Relaxed structures: Fe2O3

In Fe2O3, a fraction x of the Fe atoms was replaced by Ga. Every composition used one cell of 10 atoms with 4 of these sites, and the atoms and the lattice relaxed.

GaFe3O6 (R3), spin-polarized, relaxed in PBEsol (VASP):
{"group": "R3", "cell": {"a": 4.896, "c": 13.241}, "sites": [["Fe", "3a", 0, 0, 0.3471], ["Fe", "3a", 0, 0, 0.6423], ["Fe", "3a", 0, 0, 0.846], ["Ga", "3a", 0, 0, 0.1435], ["O", "9b", 0.0325, 0.6856, 0.4215], ["O", "9b", 0.0406, 0.3495, 0.9188]]}

GaFeO3 (R3c), spin-polarized, not the ground state, relaxed in PBEsol (VASP):
{"group": "R3c", "cell": {"a": 5.046, "c": 13.569}, "sites": [["Fe", "6a", 0, 0, 0.3608], ["Ga", "6a", 0, 0, 0.1461], ["O", "18b", 0.0082, 0.3088, 0.2477]]}

Ga3FeO6 (R3), spin-polarized, relaxed in PBEsol (VASP):
{"group": "R3", "cell": {"a": 5.023, "c": 13.516}, "sites": [["Fe", "3a", 0, 0, 0.64], ["Ga", "3a", 0, 0, 0.1445], ["Ga", "3a", 0, 0, 0.3572], ["Ga", "3a", 0, 0, 0.8529], ["O", "9b", 0.0282, 0.6677, 0.4182], ["O", "9b", 0.0344, 0.3623, 0.9169]]}
